Crystal record: Lu3In2N5 (C2/m)

The starting structure is that of LuN (Fm-3m), with 2/5 of the Lu replaced by In in one ordered arrangement.

Method
The geometry is from LDA (VASP, 520 eV cutoff) under symmetry constraints. Values from the machine-learned potential SevenNet-l3i5 follow a separate relaxation.

Computing times, on virtual CPUs of a shared server
Method | k-points | One run
LDA (VASP) | 8×8×8 | 2.6 min on 12 CPUs
SevenNet-l3i5 | n/a | under 1 s on 1 CPU
One run is the wall time to compute the 10-atom cell from scratch, at fixed geometry with those k-points, plus any analysis of its bands, orbitals and charges, which differs between methods.

Structure
data_Lu3In2N5
_symmetry_space_group_name_H-M 'C2/m'
_symmetry_Int_Tables_number 12
_cell_length_a 10.748
_cell_length_b 3.311
_cell_length_c 8.05
_cell_angle_alpha 90
_cell_angle_beta 119.14
_cell_angle_gamma 90
loop_
_atom_site_label
_atom_site_fract_x
_atom_site_fract_y
_atom_site_fract_z
N1 0.4017 0 0.0998
N2 0.1965 0 0.3036
N3 0 0 0.5
In1 0.7979 0 0.2002
Lu1 0 0 0
Lu2 0.5988 0 0.4006

Lu has 6 N at 2.29 to 2.33 Å; In has 6 N at 2.32 to 2.35 Å.

Stability
At 0 K, SevenNet-l3i5 finds no imaginary vibration in a supercell of 80 atoms.

Properties
Property | Method and value
Band gap (eV) | LDA gives 1.63
Formation energy (eV/atom) | LDA gives −1.394, SevenNet-l3i5 gives −1.059
Volume per atom (Å³) | LDA gives 12.51, SevenNet-l3i5 gives 13.24
Bulk modulus (GPa) | SevenNet-l3i5 gives 174
Harmonic-mean electron mass (m_e) | LDA gives 0.385

In LDA the gap is indirect; the valence edge is mainly N p; the conduction edge is mainly Lu d. In GPAW, LDA gives a band gap of 1.38 eV and a formation energy of −1.269 eV/atom.